Relaxed structures: SnGe

One point defect at a time was put into SnGe: Sn vacancy (site 1 of 3); Cu interstitial. The perfect cell has 24 atoms. Its lattice was held, and the atoms relaxed.

SnGe (P3m1), relaxed in PBEsol (VASP):
{"group": "P3m1", "cell": {"a": 4.324, "c": 10.589}, "sites": [["Ge", "1a", 0, 0, 0.2619], ["Ge", "1a", 0, 0, 0.4943], ["Ge", "1c", "2/3", "1/3", 0.8272], ["Sn", "1b", "1/3", "2/3", 0.1786], ["Sn", "1b", "1/3", "2/3", 0.9109], ["Sn", "1c", "2/3", "1/3", 0.5771]]}

SnGe (P3m1), relaxed in LDA (CP2K):
{"group": "P3m1", "cell": {"a": 4.256, "c": 10.423}, "sites": [["Ge", "1a", 0, 0, 0.5057], ["Ge", "1a", 0, 0, 0.7385], ["Ge", "1c", "2/3", "1/3", 0.1725], ["Sn", "1b", "1/3", "2/3", 0.0886], ["Sn", "1b", "1/3", "2/3", 0.8221], ["Sn", "1c", "2/3", "1/3", 0.4226]]}

A neutral Sn vacancy (site 1 of 3) in SnGe (P3m1), 24-atom cell, relaxed in PBEsol (VASP):
{"group": "P3m1", "cell": {"a": 8.648, "c": 10.589}, "sites": [["Ge", "1b", "1/3", "2/3", 0.4963], ["Ge", "1b", "1/3", "2/3", 0.7332], ["Ge", "1c", "2/3", "1/3", 0.1774], ["Ge", "3d", 0.1589, 0.3177, 0.1638], ["Ge", "3d", 0.3165, 0.1582, 0.7516], ["Ge", "3d", 0.328, 0.164, 0.5179], ["Sn", "1a", 0, 0, 0.038], ["Sn", "1c", "2/3", "1/3", 0.4318], ["Sn", "3d", 0.0011, 0.5006, 0.8232], ["Sn", "3d", 0.0031, 0.5016, 0.0928], ["Sn", "3d", 0.1634, 0.3268, 0.4178]]}

A neutral Sn vacancy (site 1 of 3) in SnGe (P3m1), 24-atom cell, relaxed in LDA (CP2K):
{"group": "P3m1", "cell": {"a": 8.511, "c": 10.423}, "sites": [["Ge", "1b", "1/3", "2/3", 0.4961], ["Ge", "1b", "1/3", "2/3", 0.7333], ["Ge", "1c", "2/3", "1/3", 0.1762], ["Ge", "3d", 0.1591, 0.3181, 0.1638], ["Ge", "3d", 0.3216, 0.1608, 0.7506], ["Ge", "3d", 0.3283, 0.1641, 0.5166], ["Sn", "1a", 0, 0, 0.0392], ["Sn", "1c", "2/3", "1/3", 0.4304], ["Sn", "3d", 0.0026, 0.5013, 0.8253], ["Sn", "3d", 0.0033, 0.5016, 0.0933], ["Sn", "3d", 0.1635, 0.3271, 0.4181]]}

A neutral Cu interstitial in SnGe (P3m1), 24-atom cell, relaxed in PBEsol (VASP):
{"group": "P3m1", "cell": {"a": 8.648, "c": 10.589}, "sites": [["Cu", "1a", 0, 0, 0.2223], ["Ge", "1a", 0, 0, 0.4992], ["Ge", "1a", 0, 0, 0.7337], ["Ge", "1b", "1/3", "2/3", 0.1744], ["Ge", "3d", 0.0011, 0.5005, 0.737], ["Ge", "3d", 0.0017, 0.5008, 0.505], ["Ge", "3d", 0.3347, 0.1674, 0.1723], ["Sn", "1b", "1/3", "2/3", 0.4227], ["Sn", "1c", "2/3", "1/3", 0.0822], ["Sn", "1c", "2/3", "1/3", 0.8154], ["Sn", "3d", 0.1659, 0.3318, 0.8184], ["Sn", "3d", 0.1679, 0.3358, 0.0859], ["Sn", "3d", 0.3356, 0.1678, 0.4225]]}

A neutral Cu interstitial in SnGe (P3m1), 24-atom cell, relaxed in LDA (CP2K):
{"group": "P3m1", "cell": {"a": 8.511, "c": 10.423}, "sites": [["Cu", "1a", 0, 0, 0.2411], ["Ge", "1a", 0, 0, 0.5011], ["Ge", "1a", 0, 0, 0.7359], ["Ge", "1b", "1/3", "2/3", 0.1721], ["Ge", "3d", 0.0004, 0.5002, 0.736], ["Ge", "3d", 0.0019, 0.501, 0.5035], ["Ge", "3d", 0.333, 0.1665, 0.1706], ["Sn", "1b", "1/3", "2/3", 0.4206], ["Sn", "1c", "2/3", "1/3", 0.0829], ["Sn", "1c", "2/3", "1/3", 0.8164], ["Sn", "3d", 0.1666, 0.3332, 0.8182], ["Sn", "3d", 0.1679, 0.3357, 0.0845], ["Sn", "3d", 0.3355, 0.1678, 0.4215]]}
